Computed properties of RbCd2BO3F2 (R32)

RbCd2BO3F2 was modelled from CsBe2BO3F2 (R32) by replacing Cs by Rb, then replacing Be by Cd.

Structure relaxed by PBE in the program VASP. Also run on that structure: mBJ (VASP). Relaxed separately: the machine-learned potential SevenNet-l3i5.

Computing times, on virtual CPUs of a shared server
Method | k-points | One run
PBE (VASP) | 7×7×7 | 3.4 min on 2 CPUs
mBJ (VASP) | 7×7×7 | 8 min on 2 CPUs
SevenNet-l3i5 | n/a | under 1 s on 1 CPU
One run is the wall time to compute the 9-atom cell from scratch, at fixed geometry with those k-points, plus any analysis of its bands, orbitals and charges, which differs between methods.

In PBE, the valence edge lies off the points of symmetry and was only roughly located, which at times puts the hole mass 10% or more off.

The crystal is trigonal, R32 (No. 155, hexagonal axes), with a = 5.246 Å, c = 24.617 Å. Its sites are Cd 6c (0, 0, 0.2068); B 3b (0, 0, 1/2); O 9e (0, 0.7365, 1/2); F 6c (0, 0, 0.2930); Rb 3a (0, 0, 0). Rb has 6 F at 3.19 Å; Cd has 1 F at 2.12 and 3 O at 2.19 Å; B has 3 O at 1.38 Å.

At 0 K, SevenNet-l3i5 finds a vibration that is very soft or unstable.

Band gap (eV): PBE gives 2.20, mBJ gives 5.29
Formation energy (eV/atom): PBE gives −1.964, SevenNet-l3i5 gives −1.984
Volume per atom (Å³): PBE gives 21.73, SevenNet-l3i5 gives 21.56
Harmonic-mean electron mass (m_e): PBE gives 0.558, mBJ gives 0.766
Harmonic-mean hole mass (m_e): PBE gives 2.26, mBJ gives 2.87

In PBE the gap is indirect; the valence edge is mainly O p; the conduction edge is mainly Cd s and O s.